Relaxed structures: TaSnS2

One point defect at a time was put into TaSnS2: S vacancy; C interstitial. The perfect cell has 32 atoms. Its lattice was held, and the atoms relaxed.

A neutral S vacancy in TaSnS2 (P63/mmc), 32-atom cell, relaxed in PBE (VASP):
{"group": "P3m1", "cell": {"a": 6.679, "c": 17.691}, "sites": [["S", "1a", 0, 0, 0.1595], ["S", "1a", 0, 0, 0.6589], ["S", "1a", 0, 0, 0.8366], ["S", "3d", 0.0002, 0.5001, 0.6608], ["S", "3d", 0.0007, 0.5004, 0.3384], ["S", "3d", 0.0069, 0.5035, 0.1645], ["S", "3d", 0.5002, 0.0004, 0.8374], ["Sn", "1a", 0, 0, 0.5021], ["Sn", "1a", 0, 0, 0.9995], ["Sn", "3d", 0.001, 0.5005, 0.9997], ["Sn", "3d", 0.0013, 0.5007, 0.5011], ["Ta", "1b", "1/3", "2/3", 0.7492], ["Ta", "1c", "2/3", "1/3", 0.2509], ["Ta", "3d", 0.1582, 0.3163, 0.2511], ["Ta", "3d", 0.3329, 0.1664, 0.7487]]}

A neutral C interstitial in TaSnS2 (P63/mmc), 32-atom cell, relaxed in PBE (VASP):
33
Lattice="6.6795 0 0 -3.3397 5.7846 0 0 0 17.6915" pbc="T T T"
Sn 1.645 2.845 0.019
Sn 4.986 2.84 0.008
Sn 3.312 5.729 0.03
Sn -0.03 5.737 0.07
S 4.977 2.947 2.846
S -0.035 0.061 2.863
S 3.302 0.056 2.874
S 1.632 2.947 2.859
Ta -0.045 1.997 4.422
Ta 3.314 2.001 4.412
Ta -1.715 4.858 4.418
Ta 1.644 4.871 4.42
S 3.305 0.055 5.95
S -0.029 0.061 5.974
S 1.634 2.942 5.98
S 4.977 2.946 5.996
Sn 3.723 0.992 8.478
Sn -0.011 0.227 8.738
Sn 1.575 3.118 8.814
Sn -1.439 3.639 9.073
S 0.152 5.213 10.588
S 1.674 2.689 11.783
S 4.996 2.714 11.78
S 3.337 5.623 11.76
C -0.014 5.623 12.245
Ta 4.97 0.774 13.34
Ta -0.015 3.706 13.34
Ta 3.33 3.696 13.326
Ta 1.678 0.764 13.351
S 1.665 2.723 14.888
S 4.991 2.721 14.889
S 3.321 5.613 14.895
S -0.011 5.61 14.959
